AlGa3GeAs2Se (Cm)

This crystal was derived from Ga4GeSb2Se (I-42m) by replacing Sb by As, then replacing 25% of the Ga by Al in an ordered pattern.

Method
Our DFT code relaxed the cell in HSE06, with our DFT code's soft PAW datasets, plane waves to 420 eV, Gaussian smearing of 0.02 eV, and energies, forces and stresses corrected to twice the k-points along each axis by r2SCAN's change. That geometry also served for r2SCAN+D3(BJ)-ATM+SOC (our DFT code). A copy was also relaxed with r2SCAN (our DFT code).

Computing times, on virtual CPUs of a shared Intel Xeon server
Method | k-points | One run
HSE06 (our DFT code) | 3×3×3 | 3.2 min on 1 CPU
r2SCAN (our DFT code) | 6×6×6 | 5.2 min on 1 CPU
r2SCAN+D3(BJ)-ATM+SOC (our DFT code) | 6×6×6 | 5.4 min on 2 CPUs
RS-DDH (our DFT code) | 3×3×3 | 2.1 min on 1 CPU
One run is the wall time to compute the 8-atom cell from scratch, at fixed geometry with those k-points, plus any analysis of its bands, orbitals and charges, which differs between methods. One run of RS-DDH (our DFT code) leaves out the run for its permittivity. Semilocal runs correct the energies, forces and stresses of HSE06 (our DFT code) for a coarse k-mesh, and a single run's time leaves them out.

The HSE06 k-mesh is coarse, which can put its gap about 0.05 eV off.

Structure
data_AlGa3GeAs2Se
_symmetry_space_group_name_H-M 'Cm'
_symmetry_Int_Tables_number 8
_cell_length_a 8.078
_cell_length_b 8.083
_cell_length_c 7.009
_cell_angle_alpha 90
_cell_angle_beta 124.86
_cell_angle_gamma 90
loop_
_atom_site_label
_atom_site_fract_x
_atom_site_fract_y
_atom_site_fract_z
Al1 0.6275 0 0.7486
Ga1 0.1304 0.2373 0.2542
Ga2 0.1104 0 0.7447
Ge1 0.9962 0 0.9971
Se1 0.5002 0 0.9997
As1 0.0025 0.2508 0.5007

Properties
Method | Band gap (eV) | Formation energy (eV/atom) | Volume per atom (Å³) | Harmonic-mean hole mass (m_e)
HSE06 | 1.50 | −0.436 | 23.47 | n/a
r2SCAN | 1.21 | −0.437 | 23.28 | 0.20
r2SCAN+D3(BJ)-ATM+SOC | 1.08 | n/a | n/a | n/a

In HSE06 the gap is direct. LDA in the program VASP disagrees on the band gap, giving 0.52 eV. The machine-learned potential MACE-MPA-0+D3(BJ) disagrees on the formation energy, giving −0.284 eV/atom.

Stability
At 0 K, HSE06 finds no imaginary vibration at the zone centre.